Orthorhombic TiCu6Al from first principles

The starting structure is that of TiCu3 (Pmmn), with 1/2 of the Ti replaced by Al in one ordered arrangement.

We optimised the atoms and lattice with plane-wave PBEsol in VASP, keeping the symmetry. For comparison we relaxed it with the machine-learned potential PET-OMat-S and r2SCAN-L (VASP).

Computing times, on virtual CPUs of a shared AMD EPYC server
Method | k-points | One run
PBEsol (VASP) | 8×7×8 | 3 min on 2 CPUs
r2SCAN (VASP) | 8×7×8 | 4.8 min on 6 CPUs
r2SCAN-L (VASP) | 8×7×8 | 1.7 min on 16 CPUs
MGGAC (VASP) | 8×7×8 | 19 min on 2 CPUs
HSE06 (VASP) | 8×6×8 | 2 h on 16 CPUs
PET-OMat-S | n/a | under 1 s on 1 CPU
One run is the wall time to compute the 8-atom cell from scratch, at fixed geometry with those k-points, plus any analysis of its bands, orbitals and charges, which differs between methods. HSE06 (VASP) takes its exact exchange from every second k-point along each axis.

Optical values are for the mean permittivity over polarisations, from direct transitions, broadened by 0.1 eV or more, and lack excitons, local fields and phonons. They have a k-mesh of their own (12×10×12), which can leave them a few per cent off. Free electrons have Gaussian fillings of 0.2 eV here, and an assumed damping of 0.1 eV. In tests on known metals, the reflectance of orange or red light was typically 5 points off, but up to 30 in coloured ones such as copper and gold. In tests on known crystals, the index and extinction at 193 nm were typically 0.1 off, and at times 0.6. r2SCAN-L is an orbital-free form of r2SCAN, which takes the density's Laplacian in place of the kinetic energy density.

Property | PBEsol | PET-OMat-S | r2SCAN-L
Formation energy (eV/atom) | −0.125 | −0.121 | −0.104
Volume per atom (Å³) | 12.21 | 12.62 | 12.53
Reflectance at 589 nm (%) | 54.6 | n/a | 54.9
Refractive index at 589 nm | 3.57 | n/a | 3.59
Extinction coefficient at 193 nm | 2.09 | n/a | 2.10
Bulk modulus (GPa) | n/a | 138 | n/a

It has no band gap in PBEsol, and the states at the Fermi level are mainly Ti d and Cu d. It has none in HSE06 either. The force field EAM disagrees on the bulk modulus, giving 90 GPa.

At 0 K, PET-OMat-S finds no imaginary vibration in a supercell of 64 atoms.

The crystal is orthorhombic (Pmm2). Its primitive cell in extended XYZ format, in Å:
8
Lattice="-4.2637 0 0 0 5.0867 0 0 0 -4.5046" pbc="T T T"
Al -2.132 2.543 -1.595
Ti 0 0 -2.939
Cu 0 3.787 -0.703
Cu -2.132 3.813 -3.806
Cu -2.132 0 -1.477
Cu 0 2.543 -2.988
Cu -2.132 1.274 -3.806
Cu 0 1.299 -0.703